Relaxed structures: GeSi7C8

A uniaxial stress strained GeSi7C8 along [0001]. Positive strain is tensile. Indices refer to the conventional cell of the ordered crystal (R3m). The atoms and the rest of the lattice relaxed, so that the only stress is the imposed one.

GeSi7C8 (R3m), -1% uniaxial strain along [0001], relaxed in PBE (VASP):
{"group": "R3m", "cell": {"a": 3.118, "c": 60.527}, "sites": [["C", "3a", 0, 0, 0.0952], ["C", "3a", 0, 0, 0.2603], ["C", "3a", 0, 0, 0.343], ["C", "3a", 0, 0, 0.4695], ["C", "3a", 0, 0, 0.5523], ["C", "3a", 0, 0, 0.7175], ["C", "3a", 0, 0, 0.8441], ["C", "3a", 0, 0, 0.9682], ["Ge", "3a", 0, 0, 0.7503], ["Si", "3a", 0, 0, 0.1261], ["Si", "3a", 0, 0, 0.2914], ["Si", "3a", 0, 0, 0.3742], ["Si", "3a", 0, 0, 0.5007], ["Si", "3a", 0, 0, 0.5834], ["Si", "3a", 0, 0, 0.8754], ["Si", "3a", 0, 0, 0.9994]]}

GeSi7C8 (R3m), -2% uniaxial strain along [0001], relaxed in PBE (VASP):
{"group": "R3m", "cell": {"a": 3.121, "c": 59.916}, "sites": [["C", "3a", 0, 0, 0.0951], ["C", "3a", 0, 0, 0.2602], ["C", "3a", 0, 0, 0.343], ["C", "3a", 0, 0, 0.4695], ["C", "3a", 0, 0, 0.5522], ["C", "3a", 0, 0, 0.7174], ["C", "3a", 0, 0, 0.8441], ["C", "3a", 0, 0, 0.9681], ["Ge", "3a", 0, 0, 0.7504], ["Si", "3a", 0, 0, 0.1261], ["Si", "3a", 0, 0, 0.2915], ["Si", "3a", 0, 0, 0.3742], ["Si", "3a", 0, 0, 0.5007], ["Si", "3a", 0, 0, 0.5835], ["Si", "3a", 0, 0, 0.8754], ["Si", "3a", 0, 0, 0.9995]]}

GeSi7C8 (R3m), -3% uniaxial strain along [0001], relaxed in PBE (VASP):
{"group": "R3m", "cell": {"a": 3.125, "c": 59.304}, "sites": [["C", "3a", 0, 0, 0.0951], ["C", "3a", 0, 0, 0.2601], ["C", "3a", 0, 0, 0.3429], ["C", "3a", 0, 0, 0.4694], ["C", "3a", 0, 0, 0.5522], ["C", "3a", 0, 0, 0.7174], ["C", "3a", 0, 0, 0.844], ["C", "3a", 0, 0, 0.9681], ["Ge", "3a", 0, 0, 0.7504], ["Si", "3a", 0, 0, 0.1262], ["Si", "3a", 0, 0, 0.2915], ["Si", "3a", 0, 0, 0.3743], ["Si", "3a", 0, 0, 0.5008], ["Si", "3a", 0, 0, 0.5836], ["Si", "3a", 0, 0, 0.8755], ["Si", "3a", 0, 0, 0.9995]]}

GeSi7C8 (R3m), -3% uniaxial strain along [0001], other dimensions held, relaxed in PBE (VASP):
{"group": "R3m", "cell": {"a": 3.115, "c": 59.304}, "sites": [["C", "3a", 0, 0, 0.0319], ["C", "3a", 0, 0, 0.156], ["C", "3a", 0, 0, 0.2826], ["C", "3a", 0, 0, 0.4478], ["C", "3a", 0, 0, 0.5306], ["C", "3a", 0, 0, 0.6571], ["C", "3a", 0, 0, 0.7398], ["C", "3a", 0, 0, 0.9049], ["Ge", "3a", 0, 0, 0.2496], ["Si", "3a", 0, 0, 0.0005], ["Si", "3a", 0, 0, 0.1245], ["Si", "3a", 0, 0, 0.4165], ["Si", "3a", 0, 0, 0.4992], ["Si", "3a", 0, 0, 0.6257], ["Si", "3a", 0, 0, 0.7085], ["Si", "3a", 0, 0, 0.8738]]}
